Relaxed structures: Ag2Cu7Sn3

In Ag2Cu7Sn3, every Cu atom was replaced by Co, Pd or Au. Each began in the structure of Ag2Cu7Sn3, and the atoms and the lattice relaxed within its symmetry.

Ag2Pd7Sn3 (P3m1), held on the lattice of Ag2Cu7Sn3, relaxed in PBEsol (VASP):
{"group": "P3m1", "cell": {"a": 4.378, "c": 10.812}, "sites": [["Ag", "1a", 0, 0, 0.1658], ["Ag", "1b", "1/3", "2/3", 0.2455], ["Pd", "1a", 0, 0, 0.4159], ["Pd", "1a", 0, 0, 0.9161], ["Pd", "1b", "1/3", "2/3", 0.497], ["Pd", "1b", "1/3", "2/3", 0.7453], ["Pd", "1c", "2/3", "1/3", 0.0871], ["Pd", "1c", "2/3", "1/3", 0.5902], ["Pd", "1c", "2/3", "1/3", 0.8364], ["Sn", "1a", 0, 0, 0.6661], ["Sn", "1b", "1/3", "2/3", 0.9892], ["Sn", "1c", "2/3", "1/3", 0.3453]]}
